Y2NiSi3 (P6/mmm)

The starting structure is that of Tb2RhSi3 (P63/mmc), with Rh replaced by Ni, and Tb replaced by Y.

VASP relaxed the atoms and the lattice in PBE, with PBE PAW potentials (Si, Ni_pv, Y_sv), a 520 eV cutoff, Gaussian smearing of 0.1 eV and 4×4×3 k-points along the computed cell's own vectors. The spins are collinear and spin–orbit coupling is left out, so no moment has an orbital part. An atom's moment is the part within a sphere round it, so the atoms' moments needn't add up to the cell's.

Computing times, on virtual CPUs of a shared Intel Xeon server
Method | k-points | Work | Runs | Total CPU time
PBE (VASP) | 4×4×3 | 1 cell of 24 atoms, relaxed | 4 | 1.8 h
A total includes any relaxation, mostly from another method's geometry, and further runs for band edges, spin states, other properties or references, whose cells and meshes can differ.

The PBE formation energy is against the pure elements, each relaxed by the same method, and has no fitted corrections. In a test on known compounds, such values lay typically 0.05 eV per atom from measured enthalpies, and over 0.18 in one case of ten. It doesn't show whether the crystal is stable against other compounds.

The crystal is hexagonal, P6/mmm (No. 191), with a = 7.946 Å, c = 4.054 Å. These and the sites are of the conventional cell, and the computed one has 24 atoms.

Element | Site | Position | Spin moment in PBE (μB)
Si | 6l | 0.1711, 0.3422, 0 | 0.00
Ni | 2c | 1/3, 2/3, 0 | 0.00
Y | 1b | 0, 0, 1/2 | 0.00
Y | 3g | 0, 1/2, 1/2 | 0.00

Property | Method and value
Net spin moment of the 24-atom cell | PBE gives 0.00 μB
Formation energy | PBE gives −0.864 eV/atom
Volume | PBE gives 18.47 Å³ per atom

In PBE the state given has no atom with a moment of 0.1 μB or more, and no gap or one of under 0.1 eV. Its spins started with sizes of 1.5 μB on Ni. The crystal was first relaxed from a start with parallel spins, and two other patterns of signs were then tried at that geometry. Both ended with much the same moments as the first. An order that wasn't tried may lie lower. The relaxation kept the symmetry of the atoms and their starting spins. Any distortions of under 0.02 Å were then averaged out. The crystal started in the space group P63/mmc and ended in P6/mmm.